Relaxed structures: Pd4Au3Al

In Pd4Au3Al, a fraction x of the Pd atoms was replaced by Ni. Every composition used one cell of 16 atoms with 8 of these sites, and the atoms and the lattice relaxed.

Pd4Au3Al (Fmmm), relaxed in r2SCAN (VASP):
{"group": "Fmmm", "cell": {"a": 5.817, "b": 5.821, "c": 14.849}, "sites": [["Al", "4b", 0, 0, 0.5], ["Au", "4a", 0, 0, 0], ["Au", "8i", 0, 0, 0.2492], ["Pd", "16j", 0.25, 0.25, 0.1182]]}

Pd4Au3Al (Fmmm), relaxed in PBEsol (VASP):
{"group": "Fmmm", "cell": {"a": 5.749, "b": 5.753, "c": 14.8}, "sites": [["Al", "4b", 0, 0, 0.5], ["Au", "4a", 0, 0, 0], ["Au", "8i", 0, 0, 0.2494], ["Pd", "16j", 0.25, 0.25, 0.1192]]}

NiPd3Au3Al (C2/c), relaxed in PBEsol (VASP):
{"group": "C2/c", "cell": {"a": 5.675, "b": 14.78, "c": 5.656, "beta": 91.42}, "sites": [["Al", "4c", 0.25, 0.25, 0], ["Au", "4d", 0.25, 0.25, 0.5], ["Au", "8f", 0.2441, 0.001, 0.4988], ["Ni", "4e", 0, 0.1295, 0.25], ["Pd", "4e", 0, 0.1323, 0.75], ["Pd", "4e", 0, 0.3694, 0.75], ["Pd", "4e", 0, 0.3712, 0.25]]}

Ni5Pd3Au6Al2 (C2), relaxed in PBEsol (VASP):
{"group": "C2", "cell": {"a": 5.558, "b": 14.534, "c": 5.554, "beta": 90.53}, "sites": [["Al", "4c", 0.2499, 0.7511, 0.25], ["Au", "4c", 0.2328, 0.7532, 0.7339], ["Au", "4c", 0.247, 0.9981, 0.2504], ["Au", "4c", 0.2487, 0.9967, 0.7489], ["Ni", "2a", 0, 0.1343, 0], ["Ni", "2a", 0, 0.87, 0], ["Ni", "2b", 0, 0.37, 0.5], ["Ni", "2b", 0, 0.625, 0.5], ["Ni", "2b", 0, 0.8753, 0.5], ["Pd", "2a", 0, 0.3656, 0], ["Pd", "2a", 0, 0.6301, 0], ["Pd", "2b", 0, 0.1313, 0.5]]}

Ni7PdAu6Al2 (C2), relaxed in PBEsol (VASP):
{"group": "C2", "cell": {"a": 5.529, "b": 14.106, "c": 5.522, "beta": 90.62}, "sites": [["Al", "4c", 0.2478, 0.7481, 0.2478], ["Au", "4c", 0.2381, 0.7474, 0.7613], ["Au", "4c", 0.2472, 0.003, 0.2486], ["Au", "4c", 0.2476, 0.002, 0.7502], ["Ni", "2a", 0, 0.1299, 0], ["Ni", "2a", 0, 0.3707, 0], ["Ni", "2a", 0, 0.6263, 0], ["Ni", "2a", 0, 0.873, 0], ["Ni", "2b", 0, 0.1337, 0.5], ["Ni", "2b", 0, 0.6289, 0.5], ["Ni", "2b", 0, 0.8704, 0.5], ["Pd", "2b", 0, 0.366, 0.5]]}

Ni4Au3Al (Fmmm), relaxed in r2SCAN (VASP):
{"group": "Fmmm", "cell": {"a": 5.537, "b": 5.541, "c": 13.961}, "sites": [["Al", "4b", 0, 0, 0.5], ["Au", "4a", 0, 0, 0], ["Au", "8i", 0, 0, 0.2498], ["Ni", "16j", 0.25, 0.25, 0.1195]]}

Ni4Au3Al (Fmmm), relaxed in PBEsol (VASP):
{"group": "Fmmm", "cell": {"a": 5.496, "b": 5.497, "c": 13.945}, "sites": [["Al", "4b", 0, 0, 0.5], ["Au", "4a", 0, 0, 0], ["Au", "8i", 0, 0, 0.2497], ["Ni", "16j", 0.25, 0.25, 0.1202]]}
